Crystal record: PtPdIn (C2/m)

The starting structure is a calculated one from the Alexandria database (agm005620644).

How was it computed?
We optimised the atoms and lattice with plane-wave r2SCAN in our DFT code, keeping the symmetry. For comparison we relaxed it with the hybrid HSE06 (our DFT code), PBEsol (our DFT code) and the machine-learned potential PET-OMAD-S.

Computing times, on virtual CPUs of a shared AMD EPYC server
Method | k-points | One run
r2SCAN (our DFT code) | 10×10×7 | 98 s on 1 CPU
PBEsol (our DFT code) | 10×10×7 | 71 s on 1 CPU
v2-sregTM (VASP) | 10×10×7 | not given
r2SCAN+SOC (our DFT code) | 10×10×7 | 2.2 min on 4 CPUs
HSE06 (our DFT code) | 8×8×6 | 1.9 min on 6 CPUs
HISS (our DFT code) | 8×8×6 | 93 s on 6 CPUs
PET-OMAD-S | n/a | under 1 s on 1 CPU
PBEsol+DMFT (w2dynamics) | 10×10×6 | not given
One run is the wall time to compute the 6-atom cell from scratch, at fixed geometry with those k-points, plus any analysis of its bands, orbitals and charges, which differs between methods. DMFT's k-points and times are for primitive cells, which can have fewer atoms, and one run covers its bands and all the iterations of its loop.

HSE06 tends to make a metal's bands too wide and its moments too large, so a GGA is often nearer to measurement. The density of states is a broadened average over interpolated bands, and can be 20% or more from the value at the Fermi level itself. The k-mesh alone can make changes of about 3% in the density of states, so its trend here is hardly resolved.

Where are the atoms?
The crystal is monoclinic (C2/m). Its primitive cell in fractional coordinates:
a, b, c = 4.841, 4.841, 5.67 Å; α, β, γ = 102.36°, 102.36°, 50.49°
Pd 0.3283 0.3283 0.1845
Pd 0.6717 0.6717 0.8155
In 0.346 0.346 0.6974
In 0.654 0.654 0.3026
Pt 0 0 0
Pt 0 0 0.5

What does the calculation predict?
Property | r2SCAN | HSE06 | PBEsol | PET-OMAD-S
Formation energy (eV/atom) | −0.526 | −0.651 | −0.469 | −0.468
Volume per atom (Å³) | 16.60 | 16.58 | 16.29 | 16.28
Bulk modulus (GPa) | n/a | 165 | 179 | 167
Density of states at E_F (states/eV per atom) | 0.30 | 0.24 | 0.33 | n/a
Shear modulus (GPa) | n/a | 53 | 57 | 50
Debye temperature from elasticity (K) | n/a | 256 | 265 | 250
Highest phonon at Γ (cm⁻¹) | 185 | 187 | 192 | 189

It has no band gap in r2SCAN. It has none in HSE06 or HISS either. Dynamical mean-field theory (PBEsol+DMFT in w2dynamics; U = 5.1 eV and J = 0.7 eV on Pd d) describes the paramagnet at 600 K. Such results depend on U and J. The paramagnet is a Fermi liquid. It has a mass enhancement of 1.0 and no large unscreened d moment.

What is known of its stability?
At 0 K, r2SCAN finds no imaginary vibration at the zone centre.